Relaxed structures: La3PAs2

In La3PAs2, every P atom was replaced by N, Sb or Bi. Each began in the structure of La3PAs2, and the atoms and the lattice relaxed within its symmetry.

La3PAs2 (Immm), relaxed in MS1 (VASP):
{"group": "Immm", "cell": {"a": 4.345, "b": 6.149, "c": 13.042}, "sites": [["As", "4j", 0, 0.5, 0.3328], ["La", "2a", 0, 0, 0], ["La", "4i", 0, 0, 0.3368], ["P", "2d", 0, 0.5, 0]]}

La3PAs2 (Immm), relaxed in r2SCAN+SOC (our DFT code):
{"group": "Immm", "cell": {"a": 4.352, "b": 6.159, "c": 13.062}, "sites": [["As", "4j", 0, 0.5, 0.3328], ["La", "2a", 0, 0, 0], ["La", "4i", 0, 0, 0.3367], ["P", "2d", 0, 0.5, 0]]}

La3PAs2 (Immm), relaxed in HSE06 (our DFT code):
{"group": "Immm", "cell": {"a": 4.339, "b": 6.139, "c": 13.018}, "sites": [["As", "4j", 0, 0.5, 0.3327], ["La", "2a", 0, 0, 0], ["La", "4i", 0, 0, 0.3369], ["P", "2d", 0, 0.5, 0]]}

La3PAs2 (Immm), relaxed in rev-vdW-DF2 (CP2K):
{"group": "Immm", "cell": {"a": 4.34, "b": 6.141, "c": 13.025}, "sites": [["As", "4j", 0, 0.5, 0.3326], ["La", "2a", 0, 0, 0], ["La", "4i", 0, 0, 0.337], ["P", "2d", 0, 0.5, 0]]}

La3NAs2 (Immm), unstable to distortion according to a learned potential, relaxed in PBEsol (our DFT code):
{"group": "Immm", "cell": {"a": 4.01, "b": 5.949, "c": 12.479}, "sites": [["As", "4j", 0, 0.5, 0.3267], ["La", "2a", 0, 0, 0], ["La", "4i", 0, 0, 0.3576], ["N", "2d", 0, 0.5, 0]]}

La3NAs2 (Immm), unstable to distortion according to a learned potential, relaxed in r2SCAN+SOC (our DFT code):
{"group": "Immm", "cell": {"a": 4.081, "b": 6.04, "c": 12.599}, "sites": [["As", "4j", 0, 0.5, 0.3279], ["La", "2a", 0, 0, 0], ["La", "4i", 0, 0, 0.3567], ["N", "2d", 0, 0.5, 0]]}

La3NAs2 (Immm), unstable to distortion according to a learned potential, relaxed in HSE06 (our DFT code):
{"group": "Immm", "cell": {"a": 4.063, "b": 6.026, "c": 12.573}, "sites": [["As", "4j", 0, 0.5, 0.3278], ["La", "2a", 0, 0, 0], ["La", "4i", 0, 0, 0.357], ["N", "2d", 0, 0.5, 0]]}

La3SbAs2 (Immm), relaxed in PBEsol (our DFT code):
{"group": "Immm", "cell": {"a": 4.386, "b": 6.242, "c": 13.228}, "sites": [["As", "4j", 0, 0.5, 0.3354], ["La", "2a", 0, 0, 0], ["La", "4i", 0, 0, 0.3239], ["Sb", "2d", 0, 0.5, 0]]}

La3SbAs2 (Immm), relaxed in r2SCAN+SOC (our DFT code):
{"group": "Immm", "cell": {"a": 4.455, "b": 6.342, "c": 13.425}, "sites": [["As", "4j", 0, 0.5, 0.3348], ["La", "2a", 0, 0, 0], ["La", "4i", 0, 0, 0.3241], ["Sb", "2d", 0, 0.5, 0]]}

La3SbAs2 (Immm), relaxed in HSE06 (our DFT code):
{"group": "Immm", "cell": {"a": 4.442, "b": 6.319, "c": 13.377}, "sites": [["As", "4j", 0, 0.5, 0.3349], ["La", "2a", 0, 0, 0], ["La", "4i", 0, 0, 0.3242], ["Sb", "2d", 0, 0.5, 0]]}

La3BiAs2 (Immm), relaxed in PBEsol (our DFT code):
{"group": "Immm", "cell": {"a": 4.398, "b": 6.285, "c": 13.318}, "sites": [["As", "4j", 0, 0.5, 0.336], ["Bi", "2d", 0, 0.5, 0], ["La", "2a", 0, 0, 0], ["La", "4i", 0, 0, 0.3209]]}

La3BiAs2 (Immm), relaxed in MS1 (VASP):
{"group": "Immm", "cell": {"a": 4.448, "b": 6.358, "c": 13.463}, "sites": [["As", "4j", 0, 0.5, 0.3352], ["Bi", "2d", 0, 0.5, 0], ["La", "2a", 0, 0, 0], ["La", "4i", 0, 0, 0.3212]]}

La3BiAs2 (Immm), relaxed in r2SCAN+SOC (our DFT code):
{"group": "Immm", "cell": {"a": 4.464, "b": 6.376, "c": 13.497}, "sites": [["As", "4j", 0, 0.5, 0.3352], ["Bi", "2d", 0, 0.5, 0], ["La", "2a", 0, 0, 0], ["La", "4i", 0, 0, 0.3211]]}

La3BiAs2 (Immm), relaxed in HSE06 (our DFT code):
{"group": "Immm", "cell": {"a": 4.454, "b": 6.36, "c": 13.46}, "sites": [["As", "4j", 0, 0.5, 0.3353], ["Bi", "2d", 0, 0.5, 0], ["La", "2a", 0, 0, 0], ["La", "4i", 0, 0, 0.3215]]}

La3BiAs2 (Immm), relaxed in rev-vdW-DF2 (CP2K):
{"group": "Immm", "cell": {"a": 4.457, "b": 6.37, "c": 13.5}, "sites": [["As", "4j", 0, 0.5, 0.336], ["Bi", "2d", 0, 0.5, 0], ["La", "2a", 0, 0, 0], ["La", "4i", 0, 0, 0.3206]]}
